Relaxed structures from a DFT study of Ni on Ge's site in Ge (Fd-3m)

They can include metastable forms and reference structures, such as a clean host or a free molecule. Learned potentials proposed many of the starting structures, and made any amorphous part.

A periodic cell (Ge53Ni, charge -2), relaxed in r2SCAN:
54
Lattice="8.5147 -8.5147 0 8.5147 0 8.5147 0 -8.5147 8.5147" pbc="T T T"
Ge 7.987 -6.579 2.085
Ge 4.965 -3.548 2.106
Ge 1.956 -0.508 2.082
Ge 9.254 -10.604 3.526
Ge 6.412 -7.78 3.533
Ge 3.55 -4.96 3.547
Ge 7.795 -9.236 4.962
Ge 4.961 -6.394 4.96
Ge 10.66 -6.369 4.967
Ge 2.117 -3.552 4.962
Ge 7.81 -3.546 4.959
Ge 4.968 -0.705 4.958
Ge 9.279 -13.51 6.406
Ge 12.077 -10.66 6.385
Ge 6.385 -10.649 6.397
Ge 3.525 -7.754 6.396
Ge 9.226 -7.803 6.381
Ge 6.368 -4.953 6.384
Ge 7.82 -12.089 7.795
Ge 4.947 -9.21 7.79
Ge 10.649 -9.23 7.798
Ge 7.8 -6.379 7.797
Ge 13.505 -6.397 7.791
Ge 4.965 -3.55 7.843
Ge 10.63 -3.519 7.794
Ge 2.007 -6.527 7.931
Ge 7.921 -0.573 7.919
Ge 14.94 -10.6 9.147
Ni 9.218 -16.325 9.189
Ge 6.461 -13.558 9.234
Ge 12.025 -13.523 9.152
Ge 9.23 -10.655 9.228
Ge 3.476 -10.563 9.231
Ge 6.376 -7.8 9.227
Ge 12.075 -7.808 9.227
Ge 9.22 -4.953 9.227
Ge 10.655 -12.095 10.631
Ge 7.809 -9.222 10.637
Ge 13.516 -9.233 10.63
Ge 4.941 -6.372 10.633
Ge 10.64 -6.388 10.636
Ge 7.799 -3.507 10.629
Ge 12.041 -16.336 12.05
Ge 9.204 -13.514 12.045
Ge 14.909 -13.475 12.042
Ge 12.065 -10.64 12.042
Ge 6.381 -10.649 12.058
Ge 9.225 -7.805 12.077
Ge 13.485 -12.06 13.469
Ge 10.651 -9.233 13.495
Ge 7.8 -6.376 13.495
Ge 14.918 -16.369 14.904
Ge 12.072 -13.469 14.914
Ge 9.171 -10.619 14.912

A periodic cell (Ge53Ni, charge -2, net moment 2 μB), relaxed in r2SCAN with forces of up to 0.12 eV/Å left:
54
Lattice="8.5147 -8.5147 0 8.5147 0 8.5147 0 -8.5147 8.5147" pbc="T T T"
Ge 7.914 -6.514 1.962
Ge 2.006 -0.596 1.963
Ge 4.967 -3.547 2.126
Ge 9.274 -10.606 3.496
Ge 6.421 -7.753 3.498
Ge 3.551 -4.963 3.567
Ge 7.81 -9.218 4.908
Ge 10.639 -6.39 4.912
Ge 4.968 -6.404 4.965
Ge 2.11 -3.547 4.965
Ge 7.822 -3.546 4.968
Ge 4.968 -0.692 4.968
Ge 9.274 -13.498 6.435
Ge 12.07 -10.652 6.384
Ge 6.402 -10.627 6.363
Ge 3.533 -7.755 6.434
Ge 9.225 -7.805 6.363
Ge 6.378 -4.959 6.385
Ge 7.805 -12.062 7.79
Ge 4.967 -9.226 7.79
Ge 10.643 -9.223 7.793
Ge 7.806 -6.388 7.793
Ge 13.481 -6.381 7.788
Ge 4.966 -3.549 7.821
Ge 10.646 -3.548 7.788
Ge 2.068 -6.454 7.96
Ge 7.873 -0.635 7.985
Ni 9.233 -16.31 9.144
Ge 6.403 -13.498 9.229
Ge 12.065 -13.478 9.2
Ge 3.53 -10.627 9.229
Ge 9.226 -10.644 9.232
Ge 14.897 -10.647 9.2
Ge 6.384 -7.803 9.231
Ge 12.066 -7.805 9.23
Ge 9.225 -4.965 9.23
Ge 10.648 -12.073 10.645
Ge 13.495 -9.227 10.645
Ge 4.955 -6.381 10.645
Ge 7.802 -3.536 10.643
Ge 7.809 -9.219 10.651
Ge 10.641 -6.389 10.651
Ge 12.024 -16.367 12.011
Ge 9.178 -13.521 12.007
Ge 14.914 -13.492 12.069
Ge 6.384 -10.645 12.079
Ge 12.053 -10.629 12.07
Ge 9.226 -7.804 12.099
Ge 13.484 -12.061 13.469
Ge 10.646 -9.221 13.527
Ge 7.808 -6.384 13.527
Ge 12.05 -13.493 14.875
Ge 14.924 -16.361 14.953
Ge 9.183 -10.617 14.955

A periodic cell (Ge53Ni), relaxed in r2SCAN:
54
Lattice="8.5147 -8.5147 0 8.5147 0 8.5147 0 -8.5147 8.5147" pbc="T T T"
Ge 7.906 -6.499 1.943
Ge 2.031 -0.615 1.948
Ge 4.976 -3.547 2.143
Ge 9.253 -10.612 3.471
Ge 6.425 -7.779 3.476
Ge 3.555 -4.966 3.549
Ge 7.823 -9.216 4.908
Ge 10.643 -6.396 4.915
Ge 4.982 -6.388 4.961
Ge 7.81 -3.551 4.969
Ge 2.132 -3.545 4.964
Ge 4.97 -0.712 4.969
Ge 6.416 -10.623 6.349
Ge 9.274 -13.496 6.449
Ge 12.064 -10.643 6.38
Ge 3.55 -7.758 6.446
Ge 9.232 -7.807 6.358
Ge 6.396 -4.972 6.381
Ge 7.824 -12.037 7.795
Ge 5.003 -9.216 7.793
Ge 10.645 -9.219 7.795
Ge 7.819 -6.394 7.794
Ge 13.462 -6.391 7.798
Ge 4.97 -3.552 7.789
Ge 10.648 -3.576 7.799
Ge 2.139 -6.399 8.04
Ge 7.802 -0.707 8.073
Ni 9.234 -16.322 9.072
Ge 6.396 -13.48 9.167
Ge 12.121 -13.429 9.242
Ge 3.559 -10.641 9.167
Ge 9.238 -10.629 9.238
Ge 6.406 -7.797 9.237
Ge 12.056 -7.81 9.236
Ge 9.226 -4.981 9.234
Ge 14.846 -10.709 9.252
Ge 10.667 -12.038 10.659
Ge 7.826 -9.208 10.662
Ge 13.467 -9.237 10.66
Ge 4.993 -6.373 10.658
Ge 10.639 -6.397 10.661
Ge 7.8 -3.575 10.661
Ge 12.037 -16.341 11.988
Ge 9.219 -13.519 11.982
Ge 14.925 -13.503 12.11
Ge 6.397 -10.641 12.063
Ge 12.053 -10.623 12.111
Ge 9.234 -7.804 12.115
Ge 13.49 -12.063 13.491
Ge 10.642 -9.207 13.564
Ge 7.827 -6.398 13.562
Ge 12.053 -13.501 14.864
Ge 14.924 -16.355 14.967
Ge 9.204 -10.626 14.971

A periodic cell (Ge53Ni, net moment 2 μB), relaxed in r2SCAN with forces of up to 0.15 eV/Å left:
54
Lattice="8.5147 -8.5147 0 8.5147 0 8.5147 0 -8.5147 8.5147" pbc="T T T"
Ge 7.849 -6.466 2.087
Ge 2.085 -0.621 2.079
Ge 4.966 -3.549 2.153
Ge 9.241 -10.618 3.52
Ge 6.381 -7.798 3.534
Ge 3.541 -4.972 3.551
Ge 7.803 -9.223 4.955
Ge 4.95 -6.387 4.985
Ge 10.647 -6.383 4.96
Ge 2.127 -3.557 4.978
Ge 7.803 -3.538 4.979
Ge 4.979 -0.71 4.981
Ge 9.241 -13.517 6.406
Ge 6.395 -10.653 6.369
Ge 12.067 -10.646 6.384
Ge 3.529 -7.805 6.398
Ge 9.225 -7.804 6.377
Ge 6.381 -4.964 6.385
Ge 7.813 -12.075 7.798
Ge 4.981 -9.224 7.79
Ge 10.639 -9.228 7.798
Ge 7.81 -6.381 7.799
Ge 13.469 -6.384 7.791
Ge 4.965 -3.548 7.816
Ge 10.639 -3.535 7.8
Ge 2.018 -6.531 7.923
Ge 7.911 -0.573 7.911
Ge 6.393 -13.5 9.201
Ge 12.041 -13.524 9.174
Ge 9.228 -10.654 9.222
Ge 3.544 -10.622 9.202
Ge 14.924 -10.6 9.172
Ge 6.395 -7.804 9.221
Ge 12.055 -7.804 9.22
Ge 9.223 -4.956 9.223
Ni 9.215 -16.32 9.291
Ge 10.649 -12.091 10.622
Ge 7.813 -9.225 10.637
Ge 13.482 -9.227 10.629
Ge 4.974 -6.376 10.63
Ge 10.636 -6.385 10.638
Ge 7.805 -3.513 10.62
Ge 12.069 -16.316 12.046
Ge 9.216 -13.5 12.037
Ge 14.914 -13.462 12.037
Ge 12.06 -10.655 12.036
Ge 6.393 -10.637 12.063
Ge 9.225 -7.805 12.065
Ge 13.484 -12.061 13.462
Ge 10.649 -9.232 13.477
Ge 7.803 -6.376 13.477
Ge 14.916 -16.315 14.906
Ge 12.059 -13.467 14.884
Ge 9.216 -10.613 14.916

A periodic cell (Ge53Ni, charge -4), relaxed in r2SCAN:
54
Lattice="8.5147 -8.5147 0 8.5147 0 8.5147 0 -8.5147 8.5147" pbc="T T T"
Ge 7.903 -6.49 1.923
Ge 2.025 -0.627 1.924
Ge 4.961 -3.559 2.141
Ge 9.313 -10.607 3.493
Ge 6.434 -7.716 3.488
Ge 3.542 -4.977 3.596
Ge 7.815 -9.216 4.869
Ge 10.625 -6.403 4.872
Ge 4.943 -6.444 4.98
Ge 2.078 -3.574 4.982
Ge 7.83 -3.542 4.974
Ge 4.971 -0.678 4.974
Ge 6.404 -10.621 6.34
Ge 9.271 -13.537 6.449
Ge 12.079 -10.677 6.384
Ge 9.219 -7.809 6.353
Ge 6.348 -4.953 6.383
Ge 3.486 -7.755 6.45
Ge 7.784 -12.08 7.771
Ge 4.941 -9.245 7.773
Ge 10.645 -9.232 7.783
Ge 7.792 -6.386 7.783
Ge 13.497 -6.374 7.768
Ge 10.653 -3.538 7.767
Ge 4.957 -3.556 7.866
Ge 1.913 -6.595 7.987
Ge 7.99 -0.529 7.958
Ge 11.985 -13.556 9.141
Ge 14.964 -10.581 9.138
Ge 9.216 -10.662 9.218
Ge 6.362 -7.813 9.219
Ge 12.077 -7.802 9.216
Ge 9.224 -4.956 9.216
Ni 9.208 -16.345 9.306
Ge 6.383 -13.486 9.267
Ge 3.545 -10.656 9.267
Ge 10.632 -12.115 10.626
Ge 7.793 -9.234 10.64
Ge 13.532 -9.219 10.622
Ge 4.908 -6.398 10.627
Ge 10.642 -6.387 10.64
Ge 7.807 -3.502 10.623
Ge 12.007 -16.419 12.006
Ge 9.126 -13.529 12.01
Ge 14.903 -13.491 12.016
Ge 12.054 -10.635 12.015
Ge 6.377 -10.649 12.101
Ge 9.217 -7.809 12.084
Ge 13.478 -12.063 13.437
Ge 10.652 -9.241 13.497
Ge 7.786 -6.375 13.497
Ge 12.038 -13.507 14.852
Ge 9.164 -10.606 14.948
Ge 14.94 -16.379 14.951

A periodic cell (Ge53Ni, charge -3, net moment 1 μB), relaxed in r2SCAN:
54
Lattice="8.5147 -8.5147 0 8.5147 0 8.5147 0 -8.5147 8.5147" pbc="T T T"
Ge 7.95 -6.529 2.017
Ge 1.976 -0.54 2.005
Ge 4.96 -3.543 2.117
Ge 9.284 -10.593 3.513
Ge 6.423 -7.74 3.519
Ge 3.548 -4.96 3.571
Ge 7.802 -9.22 4.924
Ge 10.644 -6.377 4.931
Ge 4.954 -6.41 4.971
Ge 2.099 -3.552 4.969
Ge 7.822 -3.538 4.97
Ge 4.967 -0.685 4.967
Ge 9.274 -13.513 6.425
Ge 12.077 -10.661 6.388
Ge 6.395 -10.633 6.377
Ge 3.513 -7.753 6.422
Ge 9.223 -7.802 6.375
Ge 6.362 -4.949 6.389
Ge 7.802 -12.081 7.79
Ge 4.945 -9.224 7.788
Ge 10.647 -9.226 7.797
Ge 7.798 -6.379 7.796
Ge 13.5 -6.378 7.789
Ge 10.642 -3.52 7.788
Ge 1.98 -6.539 7.941
Ge 4.962 -3.548 7.854
Ge 7.94 -0.559 7.926
Ni 9.207 -16.314 9.211
Ge 12.01 -13.529 9.155
Ge 9.223 -10.653 9.229
Ge 14.948 -10.589 9.151
Ge 6.369 -7.801 9.228
Ge 12.075 -7.801 9.228
Ge 9.222 -4.947 9.226
Ge 6.424 -13.518 9.262
Ge 3.502 -10.593 9.26
Ge 10.643 -12.099 10.635
Ge 7.801 -9.221 10.643
Ge 13.524 -9.219 10.633
Ge 4.927 -6.379 10.636
Ge 10.641 -6.381 10.641
Ge 7.805 -3.498 10.632
Ge 12.022 -16.368 12.035
Ge 9.168 -13.513 12.037
Ge 14.908 -13.477 12.037
Ge 12.061 -10.634 12.035
Ge 6.377 -10.645 12.082
Ge 9.223 -7.802 12.083
Ge 13.482 -12.057 13.459
Ge 10.652 -9.232 13.498
Ge 7.794 -6.372 13.498
Ge 14.922 -16.363 14.93
Ge 12.056 -13.48 14.893
Ge 9.17 -10.609 14.934

A periodic cell (Ge53Ni, charge -1, net moment 3 μB), relaxed in r2SCAN with forces of up to 0.14 eV/Å left:
54
Lattice="8.5147 -8.5147 0 8.5147 0 8.5147 0 -8.5147 8.5147" pbc="T T T"
Ge 7.838 -6.431 2.041
Ge 2.097 -0.653 2.034
Ge 4.965 -3.547 2.148
Ge 9.259 -10.62 3.519
Ge 6.391 -7.771 3.526
Ge 3.542 -4.969 3.566
Ge 7.812 -9.213 4.926
Ge 10.641 -6.391 4.931
Ge 4.946 -6.399 4.989
Ge 2.118 -3.558 4.982
Ge 7.81 -3.538 4.982
Ge 4.98 -0.701 4.985
Ge 9.242 -13.517 6.42
Ge 6.404 -10.639 6.355
Ge 12.069 -10.649 6.392
Ge 3.521 -7.804 6.42
Ge 9.226 -7.804 6.373
Ge 6.377 -4.963 6.391
Ge 7.803 -12.069 7.788
Ge 4.98 -9.236 7.785
Ge 10.639 -9.225 7.797
Ge 7.811 -6.383 7.796
Ge 13.472 -6.373 7.785
Ge 4.965 -3.55 7.824
Ge 10.649 -3.541 7.788
Ge 1.993 -6.537 7.924
Ge 7.934 -0.567 7.909
Ge 6.376 -13.475 9.22
Ge 12.028 -13.529 9.178
Ge 9.224 -10.654 9.224
Ge 3.558 -10.644 9.22
Ge 14.937 -10.596 9.174
Ge 6.392 -7.809 9.222
Ge 12.061 -7.798 9.222
Ge 9.227 -4.954 9.223
Ni 9.214 -16.322 9.327
Ge 10.647 -12.088 10.626
Ge 7.811 -9.227 10.641
Ge 13.493 -9.22 10.626
Ge 4.963 -6.385 10.628
Ge 10.638 -6.382 10.641
Ge 7.807 -3.516 10.623
Ge 12.06 -16.343 12.04
Ge 9.197 -13.496 12.038
Ge 14.911 -13.473 12.036
Ge 12.064 -10.646 12.037
Ge 6.39 -10.639 12.079
Ge 9.227 -7.806 12.075
Ge 13.486 -12.061 13.454
Ge 10.653 -9.235 13.48
Ge 7.801 -6.375 13.48
Ge 14.925 -16.319 14.926
Ge 12.054 -13.479 14.87
Ge 9.213 -10.611 14.929

A periodic cell (Ge127Ni, charge -2), relaxed in r2SCAN:
128
Lattice="11.353 -11.353 0 11.353 0 11.353 0 -11.353 11.353" pbc="T T T"
Ge 10.834 -9.437 2.09
Ge 7.847 -6.43 2.108
Ge 4.925 -3.504 2.108
Ge 1.945 -0.49 2.092
Ge 12.085 -13.438 3.525
Ge 9.25 -10.627 3.537
Ge 6.395 -7.806 3.542
Ge 3.546 -4.955 3.541
Ge 7.8 -3.556 4.95
Ge 10.63 -12.076 4.965
Ge 7.809 -9.232 4.957
Ge 13.501 -9.205 4.97
Ge 4.968 -6.382 4.954
Ge 10.652 -6.396 4.951
Ge 2.119 -3.538 4.951
Ge 4.964 -0.702 4.958
Ge 12.073 -16.314 6.381
Ge 9.225 -13.483 6.401
Ge 14.903 -13.485 6.378
Ge 6.391 -10.632 6.381
Ge 12.063 -10.642 6.371
Ge 3.551 -7.801 6.378
Ge 9.221 -7.802 6.378
Ge 6.384 -4.968 6.386
Ge 10.644 -14.913 7.807
Ge 7.795 -12.062 7.805
Ge 13.481 -12.061 7.795
Ge 4.963 -9.229 7.794
Ge 10.645 -9.224 7.796
Ge 16.332 -9.221 7.806
Ge 2.121 -6.396 7.8
Ge 7.807 -6.388 7.807
Ge 13.484 -6.371 7.808
Ge 4.962 -3.547 7.808
Ge 10.647 -3.54 7.795
Ge 7.805 -0.708 7.789
Ge 12.119 -19.196 9.243
Ge 9.234 -16.338 9.236
Ge 14.904 -16.334 9.221
Ge 6.374 -13.474 9.235
Ge 12.066 -13.485 9.223
Ge 17.746 -13.487 9.219
Ge 3.525 -10.588 9.23
Ge 9.221 -10.639 9.223
Ge 14.905 -10.646 9.223
Ge 6.375 -7.801 9.221
Ge 12.06 -7.8 9.223
Ge 9.219 -4.956 9.22
Ge 10.665 -17.781 10.635
Ge 7.807 -14.902 10.638
Ge 13.481 -14.913 10.641
Ge 10.643 -12.062 10.638
Ge 16.33 -12.061 10.642
Ge 4.932 -12.042 10.63
Ge 7.795 -9.224 10.642
Ge 13.484 -9.222 10.637
Ge 19.194 -9.244 10.629
Ge 10.645 -6.373 10.641
Ge 16.32 -6.382 10.637
Ge 13.461 -3.503 10.635
Ge 4.961 -6.393 10.658
Ge 7.809 -3.542 10.655
Ge 10.741 -0.584 10.743
Ge 2.025 -9.353 10.752
Ni 12.059 -22.001 12.004
Ge 14.869 -19.195 11.994
Ge 17.739 -16.319 12.038
Ge 20.608 -13.445 11.99
Ge 9.327 -19.267 12.076
Ge 6.386 -16.319 12.056
Ge 12.07 -16.346 12.065
Ge 9.225 -13.482 12.067
Ge 14.905 -13.487 12.058
Ge 3.446 -13.372 12.076
Ge 6.362 -10.637 12.065
Ge 12.064 -10.642 12.062
Ge 17.763 -10.648 12.064
Ge 9.22 -7.799 12.058
Ge 14.902 -7.802 12.066
Ge 12.056 -4.939 12.064
Ge 13.493 -17.782 13.47
Ge 10.652 -14.91 13.471
Ge 16.328 -14.908 13.476
Ge 7.797 -12.056 13.471
Ge 13.485 -12.064 13.477
Ge 19.196 -12.073 13.47
Ge 4.933 -9.209 13.473
Ge 10.641 -9.22 13.477
Ge 16.329 -9.229 13.471
Ge 7.8 -6.374 13.475
Ge 13.475 -6.375 13.47
Ge 10.635 -3.5 13.468
Ge 14.88 -22.007 14.895
Ge 12.046 -19.199 14.881
Ge 17.734 -19.162 14.886
Ge 9.227 -16.332 14.891
Ge 14.893 -16.331 14.885
Ge 20.589 -16.304 14.884
Ge 6.376 -13.481 14.893
Ge 12.062 -13.485 14.9
Ge 17.749 -13.473 14.886
Ge 9.222 -10.645 14.899
Ge 14.905 -10.641 14.9
Ge 12.064 -7.8 14.9
Ge 16.32 -17.738 16.312
Ge 13.485 -14.907 16.316
Ge 19.164 -14.894 16.313
Ge 10.649 -12.058 16.319
Ge 16.328 -12.063 16.316
Ge 7.801 -9.221 16.316
Ge 13.476 -9.229 16.319
Ge 10.643 -6.376 16.315
Ge 17.734 -22.003 17.732
Ge 20.586 -19.162 17.739
Ge 12.055 -16.326 17.733
Ge 17.742 -16.316 17.733
Ge 9.217 -13.489 17.726
Ge 14.895 -13.474 17.74
Ge 14.907 -19.15 17.755
Ge 12.062 -10.643 17.756
Ge 19.161 -17.739 19.154
Ge 16.32 -14.896 19.155
Ge 13.483 -12.063 19.183
Ge 10.641 -9.224 19.182
Ge 20.594 -22.054 20.578
Ge 17.755 -19.163 20.587
Ge 14.893 -16.298 20.589
Ge 12.004 -13.448 20.591

A periodic cell (Ge127Ni), relaxed in r2SCAN:
128
Lattice="11.353 -11.353 0 11.353 0 11.353 0 -11.353 11.353" pbc="T T T"
Ge 10.752 -9.355 1.946
Ge 2.007 -0.591 1.945
Ge 7.818 -6.397 2.126
Ge 4.956 -3.535 2.126
Ge 12.075 -13.434 3.467
Ge 9.266 -10.632 3.472
Ge 6.387 -7.803 3.538
Ge 3.549 -4.966 3.538
Ge 10.644 -12.064 4.926
Ge 7.821 -9.231 4.931
Ge 13.483 -9.224 4.927
Ge 10.649 -6.406 4.927
Ge 2.123 -3.53 4.93
Ge 4.948 -0.704 4.929
Ge 4.965 -6.387 4.965
Ge 7.808 -3.545 4.963
Ge 12.068 -16.315 6.377
Ge 9.232 -13.474 6.366
Ge 14.898 -13.48 6.357
Ge 6.393 -10.636 6.378
Ge 12.063 -10.644 6.352
Ge 3.551 -7.802 6.394
Ge 9.227 -7.809 6.356
Ge 6.388 -4.966 6.374
Ge 10.647 -14.896 7.788
Ge 7.812 -12.06 7.788
Ge 13.48 -12.061 7.779
Ge 4.964 -9.223 7.817
Ge 10.647 -9.226 7.779
Ge 16.314 -9.227 7.79
Ge 2.13 -6.394 7.82
Ge 7.809 -6.391 7.786
Ge 13.479 -6.391 7.79
Ge 4.963 -3.544 7.787
Ge 10.641 -3.535 7.825
Ge 7.814 -0.712 7.82
Ge 9.23 -16.312 9.213
Ge 14.906 -16.314 9.218
Ge 6.396 -13.477 9.211
Ge 12.065 -13.476 9.21
Ge 17.732 -13.487 9.218
Ge 9.231 -10.64 9.21
Ge 14.893 -10.646 9.211
Ge 6.393 -7.8 9.218
Ge 12.06 -7.812 9.212
Ge 9.219 -4.974 9.219
Ge 12.103 -19.189 9.288
Ge 3.526 -10.601 9.284
Ge 10.653 -17.733 10.634
Ge 7.815 -14.892 10.639
Ge 13.482 -14.895 10.633
Ge 4.976 -12.056 10.633
Ge 10.646 -12.06 10.634
Ge 16.313 -12.063 10.633
Ge 7.812 -9.224 10.633
Ge 13.48 -9.226 10.635
Ge 19.147 -9.23 10.635
Ge 4.998 -6.355 10.633
Ge 10.643 -6.393 10.634
Ge 16.314 -6.391 10.641
Ge 7.772 -3.581 10.633
Ge 13.475 -3.557 10.636
Ge 2.133 -9.233 10.853
Ge 10.634 -0.704 10.876
Ni 12.063 -21.994 11.891
Ge 9.246 -19.181 12.029
Ge 6.388 -16.318 12.037
Ge 3.526 -13.46 12.028
Ge 14.962 -19.098 12.053
Ge 12.071 -16.316 12.063
Ge 17.738 -16.321 12.07
Ge 9.231 -13.476 12.065
Ge 14.895 -13.478 12.062
Ge 20.51 -13.548 12.064
Ge 17.733 -10.653 12.064
Ge 6.39 -10.635 12.063
Ge 12.062 -10.644 12.062
Ge 9.228 -7.81 12.062
Ge 14.896 -7.81 12.065
Ge 12.053 -4.972 12.063
Ge 13.498 -17.732 13.48
Ge 10.651 -14.896 13.478
Ge 16.314 -14.897 13.482
Ge 7.81 -12.056 13.478
Ge 13.481 -12.058 13.486
Ge 19.146 -12.079 13.487
Ge 4.976 -9.207 13.481
Ge 10.647 -9.226 13.485
Ge 16.317 -9.229 13.479
Ge 7.81 -6.391 13.482
Ge 13.477 -6.389 13.479
Ge 10.629 -3.558 13.485
Ge 14.853 -22.006 14.818
Ge 12.055 -19.212 14.815
Ge 17.752 -19.158 14.913
Ge 9.226 -16.32 14.889
Ge 14.9 -16.309 14.912
Ge 20.577 -16.334 14.912
Ge 6.386 -13.481 14.89
Ge 12.062 -13.476 14.909
Ge 17.723 -13.483 14.914
Ge 9.229 -10.645 14.909
Ge 14.899 -10.641 14.91
Ge 12.065 -7.808 14.909
Ge 16.322 -17.737 16.32
Ge 13.481 -14.888 16.333
Ge 19.156 -14.903 16.319
Ge 10.649 -12.057 16.334
Ge 16.31 -12.061 16.336
Ge 7.818 -9.226 16.334
Ge 13.479 -9.227 16.333
Ge 10.645 -6.397 16.335
Ge 17.734 -22 17.73
Ge 14.894 -19.165 17.72
Ge 12.06 -16.324 17.73
Ge 17.74 -16.319 17.742
Ge 9.224 -13.483 17.746
Ge 20.591 -19.172 17.772
Ge 14.887 -13.467 17.772
Ge 12.064 -10.643 17.769
Ge 19.159 -17.74 19.164
Ge 16.319 -14.9 19.163
Ge 13.471 -12.046 19.22
Ge 10.659 -9.237 19.219
Ge 20.607 -22.03 20.644
Ge 17.729 -19.162 20.566
Ge 14.896 -16.329 20.566
Ge 12.03 -13.443 20.65

A periodic cell (Ge127Ni, charge -1, net moment 1 μB), relaxed in r2SCAN:
128
Lattice="11.353 -11.353 0 11.353 0 11.353 0 -11.353 11.353" pbc="T T T"
Ge 10.787 -9.397 2.029
Ge 1.971 -0.548 2.027
Ge 7.833 -6.414 2.118
Ge 4.941 -3.518 2.118
Ge 12.08 -13.441 3.504
Ge 9.253 -10.629 3.511
Ge 6.391 -7.806 3.539
Ge 3.547 -4.959 3.538
Ge 10.634 -12.072 4.947
Ge 7.813 -9.232 4.948
Ge 13.491 -9.216 4.95
Ge 10.652 -6.398 4.943
Ge 2.121 -3.537 4.945
Ge 4.958 -0.701 4.946
Ge 4.965 -6.387 4.958
Ge 7.806 -3.549 4.959
Ge 12.071 -16.316 6.381
Ge 9.225 -13.481 6.383
Ge 14.9 -13.481 6.368
Ge 6.391 -10.636 6.38
Ge 12.062 -10.644 6.362
Ge 3.55 -7.803 6.384
Ge 9.225 -7.806 6.368
Ge 6.385 -4.968 6.378
Ge 10.644 -14.906 7.797
Ge 7.802 -12.063 7.797
Ge 13.48 -12.06 7.789
Ge 4.965 -9.226 7.802
Ge 10.647 -9.225 7.79
Ge 16.324 -9.224 7.797
Ge 2.125 -6.397 7.809
Ge 7.808 -6.389 7.796
Ge 13.483 -6.381 7.797
Ge 4.963 -3.545 7.796
Ge 10.646 -3.533 7.812
Ge 7.815 -0.707 7.807
Ge 9.232 -16.325 9.227
Ge 14.903 -16.322 9.218
Ge 6.384 -13.477 9.224
Ge 12.065 -13.482 9.216
Ge 17.74 -13.485 9.217
Ge 9.224 -10.64 9.216
Ge 14.902 -10.647 9.216
Ge 6.385 -7.802 9.218
Ge 12.059 -7.803 9.217
Ge 9.221 -4.965 9.218
Ge 12.113 -19.189 9.264
Ge 3.532 -10.594 9.253
Ge 10.658 -17.758 10.636
Ge 7.811 -14.897 10.642
Ge 13.48 -14.905 10.639
Ge 10.646 -12.06 10.635
Ge 16.325 -12.061 10.639
Ge 4.954 -12.049 10.633
Ge 7.803 -9.225 10.639
Ge 13.481 -9.224 10.633
Ge 19.17 -9.235 10.633
Ge 4.982 -6.372 10.643
Ge 10.646 -6.379 10.639
Ge 16.315 -6.389 10.64
Ge 7.791 -3.561 10.642
Ge 13.47 -3.529 10.637
Ge 2.098 -9.277 10.79
Ge 10.681 -0.651 10.812
Ni 12.069 -21.987 11.948
Ge 14.924 -19.138 12.027
Ge 6.386 -16.32 12.047
Ge 17.74 -16.319 12.049
Ge 20.554 -13.502 12.03
Ge 9.289 -19.228 12.055
Ge 12.066 -16.331 12.065
Ge 9.23 -13.477 12.065
Ge 14.905 -13.486 12.057
Ge 3.483 -13.411 12.056
Ge 6.377 -10.639 12.066
Ge 12.064 -10.641 12.062
Ge 17.75 -10.649 12.066
Ge 9.222 -7.8 12.058
Ge 14.896 -7.809 12.064
Ge 12.058 -4.954 12.066
Ge 13.493 -17.756 13.475
Ge 10.649 -14.901 13.476
Ge 16.323 -14.907 13.477
Ge 7.805 -12.057 13.476
Ge 13.487 -12.063 13.477
Ge 19.169 -12.077 13.481
Ge 4.955 -9.21 13.478
Ge 10.643 -9.219 13.478
Ge 16.322 -9.229 13.475
Ge 7.804 -6.379 13.478
Ge 13.477 -6.383 13.476
Ge 10.632 -3.53 13.479
Ge 14.865 -22.009 14.858
Ge 12.048 -19.205 14.852
Ge 17.744 -19.161 14.898
Ge 9.226 -16.327 14.891
Ge 14.895 -16.321 14.898
Ge 20.584 -16.32 14.9
Ge 6.382 -13.48 14.893
Ge 12.064 -13.479 14.903
Ge 17.732 -13.478 14.899
Ge 9.227 -10.643 14.903
Ge 14.901 -10.643 14.905
Ge 12.063 -7.804 14.905
Ge 16.323 -17.737 16.314
Ge 13.483 -14.897 16.324
Ge 19.158 -14.899 16.313
Ge 10.649 -12.057 16.324
Ge 16.316 -12.063 16.328
Ge 7.81 -9.223 16.324
Ge 13.477 -9.229 16.324
Ge 10.643 -6.388 16.328
Ge 17.737 -22.002 17.733
Ge 14.902 -19.158 17.735
Ge 12.058 -16.322 17.734
Ge 17.741 -16.318 17.737
Ge 9.222 -13.484 17.736
Ge 20.588 -19.169 17.758
Ge 14.889 -13.471 17.758
Ge 12.062 -10.644 17.761
Ge 19.161 -17.74 19.16
Ge 16.319 -14.899 19.159
Ge 13.476 -12.052 19.202
Ge 10.652 -9.231 19.202
Ge 20.602 -22.04 20.615
Ge 17.741 -19.162 20.576
Ge 14.895 -16.314 20.578
Ge 12.017 -13.444 20.624
